Sc2AlBP4 (Pm)

Sc2AlBP4 was modelled from Ga2AlBN4 (Pm; itself made from GaN by substitution) by replacing N by P, then replacing Ga by Sc.

We optimised the atoms and lattice with plane-wave PBE in ABINIT, keeping the symmetry. We then ran r2SCAN (VASP) on the result. For comparison we relaxed it with the machine-learned potential PET-OMAD-S and RPBE (GPAW).

Computing times, on virtual CPUs of a shared server
Method | k-points | One run
PBE (ABINIT) | 4×7×4 | 2.8 min on 2 CPUs
RPBE (GPAW) | 4×7×4 | not given
r2SCAN (VASP) | 4×7×4 | not given
PET-OMAD-S | n/a | under 1 s on 1 CPU
One run is the wall time to compute the 8-atom cell from scratch, at fixed geometry with those k-points, plus any analysis of its bands, orbitals and charges, which differs between methods.

The cell's proportions changed by 28% as it relaxed. The formation energy's elemental references include orthorhombic P.

Method | Band gap (eV) | Formation energy (eV/atom) | Volume per atom (Å³)
PBE | 0.00 | −0.577 | 19.61
PET-OMAD-S | n/a | −0.558 | 18.93
r2SCAN | 0.12 | n/a | n/a
RPBE | n/a | −0.570 | 20.11

It has no band gap in PBE.

At 0 K, PET-OMAD-S finds almost no stiffness against one strain.

data_Sc2AlBP4
_symmetry_space_group_name_H-M 'Pm'
_symmetry_Int_Tables_number 6
_cell_length_a 5.547
_cell_length_b 3.792
_cell_length_c 7.457
_cell_angle_alpha 90
_cell_angle_beta 91.07
_cell_angle_gamma 90
loop_
_atom_site_label
_atom_site_fract_x
_atom_site_fract_y
_atom_site_fract_z
B1 0.4794 0.5 0.164
P1 0.1273 0.5 0.1825
P2 0.5708 0 0.2919
P3 0.0754 0 0.6307
P4 0.587 0.5 0.8996
Al1 0.9884 0 0.3217
Sc1 0.5795 0 0.6611
Sc2 0.0921 0.5 0.8484

Sc has 5 P at 2.50 to 2.83 Å; Al has 4 P at 2.30 to 2.35 Å; B has 4 P at 1.96 to 2.18 Å.